Relaxed structures: In4P3As

One point defect at a time was put into In4P3As: P vacancy (site 1 of 3); In-on-P antisite (site 1 of 3); In interstitial. The perfect cell has 32 atoms. Its lattice was held, and the atoms relaxed.

In4P3As (R3m), relaxed in PBE (VASP):
{"group": "R3m", "cell": {"a": 4.253, "c": 41.684}, "sites": [["As", "3a", 0, 0, 0.9378], ["In", "3a", 0, 0, 0.0018], ["In", "3a", 0, 0, 0.2481], ["In", "3a", 0, 0, 0.4994], ["In", "3a", 0, 0, 0.7506], ["P", "3a", 0, 0, 0.1862], ["P", "3a", 0, 0, 0.4374], ["P", "3a", 0, 0, 0.6886]]}

A neutral P vacancy (site 1 of 3) in In4P3As (R3m), 32-atom cell, relaxed in PBE (VASP):
{"group": "R3m", "cell": {"a": 8.507, "c": 41.684}, "sites": [["As", "3a", 0, 0, 0.9378], ["As", "9b", 0.0183, 0.5092, 0.936], ["In", "3a", 0, 0, 0.0016], ["In", "3a", 0, 0, 0.2343], ["In", "3a", 0, 0, 0.4996], ["In", "3a", 0, 0, 0.7508], ["In", "9b", 0.0002, 0.5001, 0.7509], ["In", "9b", 0.0031, 0.5016, 0.5014], ["In", "9b", 0.0036, 0.5018, 0.0008], ["In", "9b", 0.0061, 0.503, 0.2502], ["P", "3a", 0, 0, 0.4377], ["P", "3a", 0, 0, 0.6874], ["P", "9b", 0.0002, 0.5001, 0.6888], ["P", "9b", 0.0026, 0.5013, 0.1878], ["P", "9b", 0.1677, 0.3354, 0.7722]]}

A neutral In-on-P antisite (site 1 of 3) in In4P3As (R3m), 32-atom cell, spin-polarized, relaxed in PBE (VASP):
{"group": "R3m", "cell": {"a": 8.507, "c": 41.684}, "sites": [["As", "3a", 0, 0, 0.938], ["As", "9b", 0.1694, 0.3388, 0.2726], ["In", "3a", 0, 0, 0.0021], ["In", "3a", 0, 0, 0.189], ["In", "3a", 0, 0, 0.2538], ["In", "3a", 0, 0, 0.4989], ["In", "3a", 0, 0, 0.7486], ["In", "9b", 0.0171, 0.5086, 0.4968], ["In", "9b", 0.167, 0.3339, 0.5819], ["In", "9b", 0.167, 0.334, 0.0836], ["In", "9b", 0.1676, 0.3352, 0.3359], ["P", "3a", 0, 0, 0.4372], ["P", "3a", 0, 0, 0.6881], ["P", "9b", 0.0012, 0.5006, 0.1864], ["P", "9b", 0.0038, 0.5019, 0.4357], ["P", "9b", 0.1668, 0.3336, 0.0219]]}

A neutral In interstitial in In4P3As (R3m), 32-atom cell, relaxed in PBE (VASP):
{"group": "R3m", "cell": {"a": 8.507, "c": 41.684}, "sites": [["As", "3a", 0, 0, 0.9391], ["As", "9b", 0.169, 0.338, 0.2702], ["In", "3a", 0, 0, 0.0037], ["In", "3a", 0, 0, 0.2395], ["In", "3a", 0, 0, 0.3078], ["In", "3a", 0, 0, 0.4996], ["In", "3a", 0, 0, 0.7546], ["In", "9b", 0.0075, 0.5037, 0.4986], ["In", "9b", 0.167, 0.3341, 0.0848], ["In", "9b", 0.1692, 0.3385, 0.5809], ["In", "9b", 0.1752, 0.3505, 0.3377], ["P", "3a", 0, 0, 0.18], ["P", "3a", 0, 0, 0.4379], ["P", "3a", 0, 0, 0.6932], ["P", "9b", 0.0024, 0.5012, 0.6897], ["P", "9b", 0.1667, 0.3335, 0.5194], ["P", "9b", 0.1673, 0.3346, 0.7708]]}
